Orthorhombic Ir3WO8 from first principles

This crystal was derived from RuO2 (P42/mnm) by replacing 75% of the Ru by Ir in an ordered pattern, then replacing Ru by W.

Our DFT code relaxed the cell in r2SCAN, with our DFT code's soft PAW datasets, plane waves to 500 eV, Gaussian smearing of 0.1 eV. A copy was also relaxed with the hybrid HSE06 (our DFT code) and PBEsol (our DFT code).

Computing times, on virtual CPUs of a shared AMD EPYC server
Method | k-points | One run
r2SCAN (our DFT code) | 7×7×7 | 93 s on 2 CPUs
r2SCAN (VASP) | 7×7×7 | not given
PBEsol (our DFT code) | 7×7×7 | 92 s on 1 CPU
TM (VASP) | 7×7×7 | not given
r2SCAN+rVV10 (our DFT code) | 7×7×7 | 91 s on 1 CPU
HSE06 (our DFT code) | 7×7×7 | 98 s on 12 CPUs
One run is the wall time to compute the 12-atom cell from scratch, at fixed geometry with those k-points, plus any analysis of its bands, orbitals and charges, which differs between methods.

r2SCAN tends to overstate a metal's moments. HSE06 tends to make a metal's bands too wide and its moments too large, so a GGA is often nearer to measurement. The density of states is a broadened average over interpolated bands, and can be 20% or more from the value at the Fermi level itself. The spins were started parallel, and another order may lie lower.

The crystal is orthorhombic (Immm). Its primitive cell in POSCAR format:
Ir3WO8
1.0
-3.1478 3.1967 -3.2373
-3.1478 -3.1967 -3.2373
-3.1478 -3.1967 3.2373
O Ir W
8 3 1
Direct
0.9909 0.3091 0.6818
0.5091 0.3091 0.2
0.9909 0.6909 0.3
0.5091 0.6909 0.8182
0.9434 0.8066 0.75
0.4457 0.8043 0.25
0.5566 0.1934 0.75
0.0543 0.1957 0.25
0.9985 0 0.9985
0.5015 0 0.5015
0.25 0.5 0.75
0.75 0.5 0.25

At 0 K, the machine-learned potential MACE-MPA-0 finds no imaginary vibration at the zone centre.

Property | Method and value
Formation energy (eV/atom) | r2SCAN gives −1.256, HSE06 gives −1.119, PBEsol gives −1.159
Spin moment per atom (μB) | r2SCAN gives 0.10, HSE06 gives 0.08, PBEsol gives 0.07
Volume per atom (Å³) | r2SCAN gives 10.86, HSE06 gives 10.80, PBEsol gives 10.75
Density of states within 0.4 eV of E_F (states/eV per atom) | r2SCAN gives 0.35, HSE06 gives 0.10, PBEsol gives 0.40

It has no band gap in r2SCAN, and the states at the Fermi level are mainly Ir d and O p. It has none in HSE06 either. In VASP, r2SCAN gives a density of states within 0.4 eV of E_F of 0.40 states/eV per atom.